Relaxed structures: NaAlSi

Biaxial strain was applied to NaAlSi in the (001) plane. Positive strain is tensile. The atoms and the rest of the lattice relaxed, so that the only stress is the imposed one.

NaAlSi (P4/nmm), +0.75% biaxial strain in the (001) plane, relaxed in PBEsol (VASP):
{"group": "P4/nmm", "origin": 2, "cell": {"a": 4.133, "c": 7.264}, "sites": [["Al", "2a", 0.25, 0.75, 0], ["Na", "2c", 0.25, 0.25, 0.3631], ["Si", "2c", 0.25, 0.25, 0.7906]]}

NaAlSi (P4/nmm), +0.75% biaxial strain in the (001) plane, relaxed in LDA (Quantum ESPRESSO):
{"group": "P4/nmm", "origin": 2, "cell": {"a": 4.094, "c": 7.159}, "sites": [["Al", "2a", 0.25, 0.75, 0], ["Na", "2c", 0.25, 0.25, 0.3637], ["Si", "2c", 0.25, 0.25, 0.7887]]}

NaAlSi (P4/nmm), +1.5% biaxial strain in the (001) plane, relaxed in PBEsol (VASP):
{"group": "P4/nmm", "origin": 2, "cell": {"a": 4.164, "c": 7.231}, "sites": [["Al", "2a", 0.25, 0.75, 0], ["Na", "2c", 0.25, 0.25, 0.3629], ["Si", "2c", 0.25, 0.25, 0.7912]]}

NaAlSi (P4/nmm), +1.5% biaxial strain in the (001) plane, relaxed in LDA (Quantum ESPRESSO):
{"group": "P4/nmm", "origin": 2, "cell": {"a": 4.125, "c": 7.126}, "sites": [["Al", "2a", 0.25, 0.75, 0], ["Na", "2c", 0.25, 0.25, 0.3634], ["Si", "2c", 0.25, 0.25, 0.7893]]}

NaAlSi (P4/nmm), +2.25% biaxial strain in the (001) plane, relaxed in PBEsol (VASP):
{"group": "P4/nmm", "origin": 2, "cell": {"a": 4.194, "c": 7.198}, "sites": [["Al", "2a", 0.25, 0.75, 0], ["Na", "2c", 0.25, 0.25, 0.3627], ["Si", "2c", 0.25, 0.25, 0.7919]]}

NaAlSi (P4/nmm), +2.25% biaxial strain in the (001) plane, relaxed in LDA (Quantum ESPRESSO):
{"group": "P4/nmm", "origin": 2, "cell": {"a": 4.155, "c": 7.09}, "sites": [["Al", "2a", 0.25, 0.75, 0], ["Na", "2c", 0.25, 0.25, 0.3632], ["Si", "2c", 0.25, 0.25, 0.79]]}

NaAlSi (P4/nmm), +2.25% biaxial strain in the (001) plane, relaxed in r2SCAN (GPAW):
{"group": "P4/nmm", "origin": 2, "cell": {"a": 4.205, "c": 7.234}, "sites": [["Al", "2a", 0.25, 0.75, 0], ["Na", "2c", 0.25, 0.25, 0.3621], ["Si", "2c", 0.25, 0.25, 0.7936]]}

NaAlSi (P4/nmm), +2.25% biaxial strain in the (001) plane, other dimensions held, relaxed in PBEsol (VASP):
{"group": "P4/nmm", "origin": 2, "cell": {"a": 4.194, "c": 7.298}, "sites": [["Al", "2a", 0.25, 0.75, 0], ["Na", "2c", 0.25, 0.25, 0.3623], ["Si", "2c", 0.25, 0.25, 0.7936]]}

NaAlSi (P4/nmm), +2.25% biaxial strain in the (001) plane, other dimensions held, relaxed in LDA (Quantum ESPRESSO):
{"group": "P4/nmm", "origin": 2, "cell": {"a": 4.155, "c": 7.191}, "sites": [["Al", "2a", 0.25, 0.75, 0], ["Na", "2c", 0.25, 0.25, 0.3631], ["Si", "2c", 0.25, 0.25, 0.7917]]}
